Computed properties of ScIn3Zn2N2 (Amm2)

This crystal was built from Sc2ZnN (Cmcm) by replacing 75% of the Sc by In in an ordered pattern.

Method
Structure relaxed by r2SCAN in the program VASP. Relaxed separately: PBEsol (VASP) and the machine-learned potential PET-MAD-S 1.6.

Computing times, on virtual CPUs of a shared Intel Xeon server
Method | k-points | One run
r2SCAN (VASP) | 12×9×12 | 4.6 min on 16 CPUs
PBEsol (VASP) | 12×9×12 | 3.7 min on 4 CPUs
PET-MAD-S 1.6 | n/a | under 1 s on 1 CPU
One run is the wall time to compute the 8-atom cell from scratch, at fixed geometry with those k-points, plus any analysis of its bands, orbitals and charges, which differs between methods.

A machine-learned potential finds that this structure, once disturbed, distorts and gains at least 55 meV per atom. The density of states is a broadened average over interpolated bands, and can be 20% or more from the value at the Fermi level itself.

Properties
Method | Formation energy (eV/atom) | Volume per atom (Å³) | Density of states within 0.4 eV of E_F (states/eV per atom)
r2SCAN | −0.215 | 16.90 | 0.28
PBEsol | −0.182 | 16.50 | 0.30
PET-MAD-S 1.6 | −0.233 | 16.82 | n/a

It has no band gap in r2SCAN.

Stability
At 0 K, PET-MAD-S 1.6 finds it unstable, with imaginary vibration at the zone centre (down to 45i cm⁻¹).

Structure
data_ScIn3Zn2N2
_symmetry_space_group_name_H-M 'Amm2'
_symmetry_Int_Tables_number 38
_cell_length_a 4.462
_cell_length_b 3.502
_cell_length_c 17.302
_cell_angle_alpha 90
_cell_angle_beta 90
_cell_angle_gamma 90
loop_
_atom_site_label
_atom_site_fract_x
_atom_site_fract_y
_atom_site_fract_z
N1 0 0 0.2969
N2 0.5 0 0.7203
In1 0 0 0.8982
In2 0.5 0 0.0925
In3 0 0 0.7029
Sc1 0.5 0 0.2885
Zn1 0 0 0.5414
Zn2 0.5 0 0.4593